Relaxed structures: NiGe

The crystal structure of NiGe was changed from Pnma to zinc blende or wurtzite. The composition was held, and the atoms and the lattice relaxed within each structure's symmetry.

NiGe (F-43m), unstable to distortion according to a learned potential, relaxed in PBEsol (VASP):
{"group": "F-43m", "cell": {"a": 5.243}, "sites": [["Ge", "4d", 0.25, 0.25, 0.75], ["Ni", "4a", 0, 0, 0]]}
